Relaxed structures: In3AsSb2

In In3AsSb2, every In atom was replaced by Al or Ga. Each began in the structure of In3AsSb2, and the atoms and the lattice relaxed within its symmetry.

Ga3AsSb2 (P3m1), held on the lattice of In3AsSb2, relaxed in PBEsol (VASP):
{"group": "P3m1", "cell": {"a": 4.512, "c": 11.056}, "sites": [["As", "1a", 0, 0, 0.58], ["Ga", "1a", 0, 0, 0.3454], ["Ga", "1b", "1/3", "2/3", 0.0008], ["Ga", "1c", "2/3", "1/3", 0.6545], ["Sb", "1b", "1/3", "2/3", 0.2567], ["Sb", "1c", "2/3", "1/3", 0.9127]]}
